CaYSe2F (P4/nmm)

The starting structure is a calculated one from the Alexandria database (agm004990607).

How was it computed?
r2SCAN: meta-GGA DFT (our DFT code), gave the structure
HSE06: hybrid DFT (VASP), at the r2SCAN geometry
PBEsol: plane-wave DFT (our DFT code), relaxed for itself
PET-MAD-S 1.6: machine-learned potential, relaxed for itself

Computing times, on virtual CPUs of a shared AMD EPYC server
Method | k-points | One run
r2SCAN (our DFT code) | 8×8×2 | 64 s on 1 CPU
r2SCAN (VASP) | 8×8×2 | not given
PBEsol (our DFT code) | 8×8×2 | 43 s on 1 CPU
r2SCAN+D3(BJ)-ATM (our DFT code) | 8×8×2 | 38 s on 1 CPU
HSE06 (VASP) | 8×8×2 | not given
PET-MAD-S 1.6 | n/a | under 1 s on 1 CPU
One run is the wall time to compute the 10-atom cell from scratch, at fixed geometry with those k-points, plus any analysis of its bands, orbitals and charges, which differs between methods. HSE06 (VASP) takes its exact exchange from every second k-point along each axis.

The density of states is a broadened average over interpolated bands, and can be 20% or more from the value at the Fermi level itself.

Where are the atoms?
Tetragonal, P4/nmm (No. 129, origin choice 1), with a = 4.003 Å, c = 14.219 Å
F 2a (0, 0, 0)
Ca 2c (1/2, 0, 0.0887)
Se 2c (1/2, 0, 0.4093), 2c (0, 1/2, 0.1877)
Y 2c (0, 1/2, 0.3710)

What does the calculation predict?
Property | Method and value
Band gap (eV) | r2SCAN gives 0.14, HSE06 gives 0.52, PBEsol gives 0.00
Formation energy (eV/atom) | r2SCAN gives −2.758, PBEsol gives −2.466, PET-MAD-S 1.6 gives −2.775
Volume per atom (Å³) | r2SCAN gives 22.78, PBEsol gives 22.09, PET-MAD-S 1.6 gives 22.84
Density of states at E_F (states/eV per atom) | PBEsol gives 0.25
Highest phonon at Γ (cm⁻¹) | PBEsol gives 304, PET-MAD-S 1.6 gives 359

What is known of its stability?
At 0 K, PBEsol finds almost no stiffness against one strain.